Crystal record: SrZnOS (Cmcm)

The starting structure is that of BaZnOS (Cmcm), with Ba replaced by Sr.

How was it computed?
Structure relaxed by PBEsol in our DFT code. Also run on that structure: the hybrid HSE06@PBE (GPAW). Relaxed separately: the machine-learned potential MACE-MPA-0.

Computing times, on virtual CPUs of a shared Intel Xeon (Granite Rapids) server
Method | k-points | One run
PBEsol (our DFT code) | 7×7×5 | 18 s on 1 CPU
r2SCAN+D3(BJ) (our DFT code) | 7×7×5 | 33 s on 1 CPU
HSE06@PBE (GPAW) | 4×4×3 | not given
MACE-MPA-0 | n/a | under 1 s on 1 CPU
One run is the wall time to compute the 8-atom cell from scratch, at fixed geometry with those k-points, plus any analysis of its bands, orbitals and charges, which differs between methods.

The formation energy's elemental references include the S8 molecule.

What does the calculation predict?
Property | PBEsol | HSE06@PBE | MACE-MPA-0
Band gap (eV) | 2.31 | 3.70 | n/a
Formation energy (eV/atom) | −1.846 | n/a | −1.854
Volume per atom (Å³) | 17.12 | n/a | 18.09
Bulk modulus (GPa) | 74 | n/a | 59
Harmonic-mean electron mass (m_e) | 0.246 | n/a | n/a

In PBEsol the gap is direct; the valence edge is mainly S p and O p; the conduction edge is mainly Sr s, S s and Zn s. r2SCAN+D3(BJ) in our DFT code disagrees on the harmonic-mean electron mass, giving 0.413 m_e.

What is known of its stability?
At 0 K, PBEsol finds no imaginary vibration at the zone centre, though MACE-MPA-0 finds it unstable, with imaginary vibration at the zone centre (down to 28i cm⁻¹).

Where are the atoms?
The crystal is orthorhombic (Cmcm). Its primitive cell in POSCAR format:
SrZnOS
1.0
1.8965 -6.1753 0
1.8965 6.1753 0
0 0 5.8479
O S Zn Sr
2 2 2 2
Direct
0.5 0.5 0
0.5 0.5 0.5
0.7941 0.2059 0.75
0.2059 0.7941 0.25
0.3937 0.6063 0.75
0.6063 0.3937 0.25
0.8981 0.1019 0.25
0.1019 0.8981 0.75